Relaxed structures: KBiSeTe

Films of KBiSeTe with (11-20) faces were cut to different thicknesses. Each has the bulk's composition, and bare surfaces. Indices refer to the conventional cell of the ordered crystal (R3m). The in-plane lattice was held at the bulk's, and all atoms relaxed.

KBiSeTe (R3m), relaxed in GAM (VASP):
{"group": "R3m", "cell": {"a": 4.558, "c": 24.364}, "sites": [["Bi", "3a", 0, 0, 0.5119], ["K", "3a", 0, 0, 0.9986], ["Se", "3a", 0, 0, 0.2455], ["Te", "3a", 0, 0, 0.7702]]}

KBiSeTe (R3m), relaxed in r2SCAN+D4 (our DFT code):
{"group": "R3m", "cell": {"a": 4.402, "c": 23.811}, "sites": [["Bi", "3a", 0, 0, 0.5121], ["K", "3a", 0, 0, 0.9994], ["Se", "3a", 0, 0, 0.2457], ["Te", "3a", 0, 0, 0.769]]}

The (11-20) surface of KBiSeTe (R3m), 4.4 Å film, relaxed in HSE06 (our DFT code):
8
Lattice="8.4089 0.0074 0 -2.3169 7.2744 0 0 0 15.1854" pbc="T T F"
Te 1.96 1.946 6.411
K -1.11 3.775 6.422
Se 4.455 5.425 6.806
Bi 2.117 7.242 6.863
Bi 3.276 3.605 8.323
Se 5.613 1.787 8.38
K 0.048 0.138 8.763
Te 0.801 5.583 8.774

The (11-20) surface of KBiSeTe (R3m), 4.4 Å film, relaxed in PBEsol (our DFT code):
8
Lattice="8.3153 0 0 -2.2974 7.2133 0 0 0 15.1854" pbc="T T F"
Te 1.908 1.901 6.407
K -1.101 3.74 6.425
Se 4.428 5.396 6.78
Bi 2.088 7.185 6.881
Bi 3.236 3.578 8.304
Se 5.577 1.79 8.406
K 0.047 0.133 8.761
Te 0.76 5.508 8.778

The (11-20) surface of KBiSeTe (R3m), 4.4 Å film, relaxed in r2SCAN (our DFT code):
8
Lattice="8.3799 -0.0102 0 -2.3242 7.2973 0 0 0 15.1854" pbc="T T F"
Te 1.928 1.933 6.397
K -1.114 3.798 6.388
Se 4.449 5.441 6.818
Bi 2.094 7.247 6.868
Bi 3.256 3.598 8.317
Se 5.611 1.792 8.367
K 0.048 0.149 8.797
Te 0.766 5.582 8.789

The (11-20) surface of KBiSeTe (R3m), 4.4 Å film, relaxed in GAM (VASP):
8
Lattice="8.5378 -0.0424 0 -2.3957 7.522 0 0 0 15.1854" pbc="T T F"
Te 1.971 1.963 6.365
K -1.163 3.879 6.418
Se 4.512 5.589 6.721
Bi 4.501 -0.019 6.928
Bi 3.303 3.742 8.258
Se 5.709 1.828 8.465
K 0.035 0.118 8.767
Te 0.773 5.724 8.821

The (11-20) surface of KBiSeTe (R3m), 4.4 Å film, relaxed in r2SCAN+D4 (our DFT code):
8
Lattice="8.3337 -0.0131 0 -2.3139 7.2651 0 0 0 15.1854" pbc="T T F"
Te 1.904 1.922 6.392
K -1.106 3.788 6.366
Se 4.433 5.417 6.829
Bi 2.078 7.206 6.865
Bi 3.235 3.573 8.321
Se 5.59 1.785 8.357
K 0.051 0.155 8.819
Te 0.747 5.554 8.794

The (11-20) surface of KBiSeTe (R3m), 6.6 Å film, relaxed in HSE06 (our DFT code):
12
Lattice="8.4089 0.0074 0 -2.3169 7.2744 0 0 0 17.3708" pbc="T T F"
K 7.154 3.66 6.217
Te 1.884 2.073 6.393
Se 4.509 5.703 6.46
Bi 2.402 7.141 6.703
K 0.127 0.164 8.685
Se 5.548 1.642 8.685
Bi 3.005 3.418 8.685
Te 0.82 5.525 8.685
Bi 2.402 7.141 10.668
Se 4.509 5.703 10.911
Te 1.884 2.073 10.978
K 7.154 3.66 11.154

The (11-20) surface of KBiSeTe (R3m), 6.6 Å film, relaxed in PBEsol (our DFT code):
12
Lattice="8.3153 0 0 -2.2974 7.2133 0 0 0 17.3708" pbc="T T F"
K 7.09 3.614 6.231
Te 1.972 1.994 6.401
Se 4.385 5.557 6.614
Bi 2.273 7.145 6.75
K 0.121 0.168 8.685
Se 5.528 1.723 8.685
Bi 3.084 3.51 8.685
Te 0.725 5.431 8.685
Bi 2.273 7.145 10.621
Se 4.385 5.557 10.756
Te 1.972 1.994 10.969
K 7.09 3.614 11.14

The (11-20) surface of KBiSeTe (R3m), 6.6 Å film, relaxed in r2SCAN (our DFT code):
12
Lattice="8.3799 -0.0102 0 -2.3242 7.2973 0 0 0 17.3708" pbc="T T F"
K 7.099 3.641 6.23
Te 1.882 2.061 6.374
Se 4.495 5.706 6.475
Bi 2.382 7.164 6.696
K 0.13 0.171 8.685
Se 5.549 1.665 8.685
Bi 2.987 3.422 8.685
Te 0.774 5.536 8.685
Bi 2.382 7.164 10.675
Se 4.495 5.706 10.895
Te 1.882 2.061 10.997
K 7.099 3.641 11.141

The (11-20) surface of KBiSeTe (R3m), 6.6 Å film, relaxed in GAM (VASP):
12
Lattice="8.5378 -0.0424 0 -2.3957 7.522 0 0 0 17.3708" pbc="T T F"
K 7.183 3.722 6.189
Se 4.599 5.988 6.217
Te 1.841 2.097 6.326
Bi 2.462 7.36 6.631
K 0.129 0.108 8.685
Se 5.695 1.661 8.685
Bi 2.934 3.412 8.685
Te 0.82 5.683 8.685
Bi 2.462 7.36 10.74
Te 1.841 2.097 11.045
K 7.183 3.722 11.182
Se 4.599 5.988 11.154

The (11-20) surface of KBiSeTe (R3m), 6.6 Å film, relaxed in r2SCAN+D4 (our DFT code):
12
Lattice="8.3337 -0.0131 0 -2.3139 7.2651 0 0 0 17.3708" pbc="T T F"
K 7.058 3.619 6.219
Te 1.879 2.049 6.373
Se 4.47 5.665 6.498
Bi 2.357 7.135 6.701
K 0.131 0.175 8.685
Se 5.526 1.668 8.685
Bi 2.98 3.42 8.685
Te 0.747 5.507 8.685
Bi 2.357 7.135 10.669
Se 4.47 5.665 10.872
Te 1.879 2.049 10.998
K 7.058 3.619 11.152

The (11-20) surface of KBiSeTe (R3m), 8.7 Å film, relaxed in HSE06 (our DFT code):
16
Lattice="8.4089 0.0074 0 -2.3169 7.2744 0 0 0 19.5561" pbc="T T F"
K -1.166 3.706 6.205
Te 1.996 1.957 6.309
Se 4.427 5.444 6.562
Bi 4.499 0.044 6.75
Bi 3.272 3.671 8.263
Se 5.631 1.792 8.416
K 0.03 0.059 8.553
Te 0.788 5.554 8.552
Te 1.947 1.917 11.004
K -1.128 3.697 11.003
Se 4.472 5.43 11.14
Bi 4.43 0.034 11.293
Bi 3.341 3.681 12.806
Se 5.585 1.807 12.995
Te 0.837 5.595 13.247
K -0.008 0.069 13.351

The (11-20) surface of KBiSeTe (R3m), 8.7 Å film, relaxed in PBEsol (our DFT code):
16
Lattice="8.3153 0 0 -2.2974 7.2133 0 0 0 19.5561" pbc="T T F"
K 7.149 3.657 6.318
Te 1.966 1.931 6.374
Se 4.38 5.407 6.582
Bi 4.45 0.054 6.846
Bi 3.247 3.654 8.356
K 0.028 0.046 8.558
Se 5.579 1.776 8.579
Te 0.756 5.493 8.657
Te 1.905 1.886 10.899
K -1.121 3.653 10.998
Se 4.431 5.382 10.977
Bi 4.396 0.047 11.201
Bi 3.301 3.661 12.71
Se 5.529 1.801 12.974
K 8.298 0.05 13.238
Te 0.818 5.538 13.182

The (11-20) surface of KBiSeTe (R3m), 8.7 Å film, relaxed in r2SCAN (our DFT code):
16
Lattice="8.3799 -0.0102 0 -2.3242 7.2973 0 0 0 19.5561" pbc="T T F"
K -1.177 3.712 6.192
Te 1.968 1.942 6.311
Se 4.42 5.459 6.569
Bi 4.495 0.044 6.767
Bi 3.252 3.674 8.27
Se 5.628 1.8 8.451
K 0.023 0.052 8.598
Te 0.754 5.558 8.559
Te 1.916 1.91 10.997
K -1.139 3.701 10.958
Se 4.466 5.449 11.105
Bi 4.414 0.025 11.286
Bi 3.333 3.693 12.79
Se 5.583 1.811 12.987
Te 0.806 5.59 13.246
K -0.015 0.063 13.364

The (11-20) surface of KBiSeTe (R3m), 8.7 Å film, relaxed in GAM (VASP):
16
Lattice="8.5378 -0.0424 0 -2.3957 7.522 0 0 0 19.5561" pbc="T T F"
K -1.218 3.834 6.038
Te 2.026 1.971 6.108
Se 4.478 5.599 6.398
Bi 4.557 0.046 6.665
Bi 3.288 3.786 8.06
Se 5.754 1.85 8.298
Te 0.739 5.686 8.437
K 0.02 0.054 8.489
Te 1.936 1.925 11.119
K -1.178 3.815 11.067
Se 4.556 5.611 11.258
Bi 4.486 0.025 11.496
Bi 3.359 3.807 12.891
Se 5.676 1.838 13.158
Te 0.828 5.732 13.449
K -0.02 0.073 13.518

The (11-20) surface of KBiSeTe (R3m), 8.7 Å film, relaxed in r2SCAN+D4 (our DFT code):
16
Lattice="8.3337 -0.0131 0 -2.3139 7.2651 0 0 0 19.5561" pbc="T T F"
K -1.171 3.692 6.197
Te 1.945 1.931 6.33
Se 4.404 5.435 6.582
Bi 4.473 0.045 6.781
Bi 3.233 3.658 8.292
Se 5.605 1.792 8.478
K 0.023 0.05 8.614
Te 0.737 5.532 8.571
K -1.134 3.682 10.942
Te 1.894 1.9 10.985
Se 4.448 5.425 11.079
Bi 4.39 0.025 11.264
Bi 3.316 3.677 12.775
Se 5.561 1.802 12.974
Te 0.788 5.563 13.227
K -0.014 0.059 13.359

The (11-20) surface of KBiSeTe (R3m), 10.9 Å film, relaxed in HSE06 (our DFT code):
20
Lattice="8.4089 0.0074 0 -2.3169 7.2744 0 0 0 21.7415" pbc="T T F"
K 7.212 3.724 6.204
Te 1.913 2.038 6.348
Se 4.398 5.526 6.532
Bi 2.321 7.213 6.736
Bi 3.173 3.567 8.447
Se 5.61 1.75 8.496
K 0.065 0.092 8.572
Te 0.849 5.586 8.708
Te 1.933 2.035 10.871
K 7.119 3.591 10.871
Se 4.494 5.6 10.871
Bi 2.341 7.196 10.871
Te 0.849 5.586 13.033
K 0.065 0.092 13.17
Se 5.61 1.75 13.246
Bi 3.173 3.567 13.294
Bi 2.321 7.213 15.005
Se 4.398 5.526 15.21
Te 1.913 2.038 15.393
K 7.212 3.724 15.538

The (11-20) surface of KBiSeTe (R3m), 10.9 Å film, relaxed in PBEsol (our DFT code):
20
Lattice="8.3153 0 0 -2.2974 7.2133 0 0 0 21.7415" pbc="T T F"
K 7.121 3.652 6.273
Te 1.984 1.963 6.404
Se 4.348 5.462 6.589
Bi 4.483 0.021 6.811
Bi 3.232 3.644 8.52
K 0.056 0.059 8.607
Se 5.573 1.746 8.62
Te 0.781 5.485 8.73
Bi 4.485 0.005 10.871
Te 1.932 1.956 10.871
K 7.071 3.57 10.871
Se 4.401 5.449 10.871
Te 0.781 5.485 13.012
K 0.056 0.059 13.134
Se 5.573 1.746 13.122
Bi 3.232 3.644 13.221
Bi 4.483 0.021 14.931
Se 4.348 5.462 15.153
Te 1.984 1.963 15.337
K 7.121 3.652 15.468

The (11-20) surface of KBiSeTe (R3m), 10.9 Å film, relaxed in r2SCAN (our DFT code):
20
Lattice="8.3799 -0.0102 0 -2.3242 7.2973 0 0 0 21.7415" pbc="T T F"
K 7.172 3.717 6.199
Te 1.916 2.015 6.322
Se 4.388 5.533 6.533
Bi 2.298 7.244 6.734
Bi 3.157 3.576 8.439
Se 5.606 1.754 8.524
K 0.065 0.094 8.579
Te 0.801 5.584 8.685
Te 1.909 2.019 10.871
K 7.08 3.603 10.871
Se 4.472 5.597 10.871
Bi 2.306 7.216 10.871
Te 0.801 5.584 13.056
K 0.065 0.094 13.163
Se 5.606 1.754 13.217
Bi 3.157 3.576 13.302
Bi 2.298 7.244 15.008
Se 4.388 5.533 15.208
Te 1.916 2.015 15.419
K 7.172 3.717 15.543

The (11-20) surface of KBiSeTe (R3m), 10.9 Å film, relaxed in GAM (VASP):
20
Lattice="8.5378 -0.0424 0 -2.3957 7.522 0 0 0 21.7415" pbc="T T F"
K 7.26 3.822 6.06
Te 1.853 2.099 6.154
Se 4.463 5.722 6.348
Bi 2.403 7.405 6.584
Bi 3.12 3.57 8.298
Se 5.72 1.801 8.353
K 0.076 0.111 8.473
Te 0.834 5.762 8.606
Te 1.904 2.123 10.871
K 7.143 3.641 10.871
Se 4.619 5.842 10.871
Bi 2.41 7.317 10.871
Te 0.834 5.762 13.135
K 0.076 0.111 13.269
Se 5.72 1.801 13.389
Bi 3.12 3.57 13.443
Bi 2.403 7.405 15.158
Se 4.463 5.722 15.393
Te 1.853 2.099 15.588
K 7.26 3.822 15.681

The (11-20) surface of KBiSeTe (R3m), 10.9 Å film, relaxed in r2SCAN+D4 (our DFT code):
20
Lattice="8.3337 -0.0131 0 -2.3139 7.2651 0 0 0 21.7415" pbc="T T F"
K 7.132 3.694 6.201
Te 1.908 1.998 6.338
Se 4.37 5.504 6.549
Bi 2.272 7.22 6.75
Se 5.584 1.75 8.545
Bi 3.149 3.571 8.457
K 0.064 0.088 8.592
Te 0.78 5.553 8.695
Te 1.893 1.997 10.871
K 7.048 3.587 10.871
Se 4.445 5.555 10.871
Bi 2.277 7.194 10.871
Te 0.78 5.553 13.047
K 0.064 0.088 13.15
Se 5.584 1.75 13.197
Bi 3.149 3.571 13.284
Bi 2.272 7.22 14.991
Se 4.37 5.504 15.193
Te 1.908 1.998 15.404
K 7.132 3.694 15.54
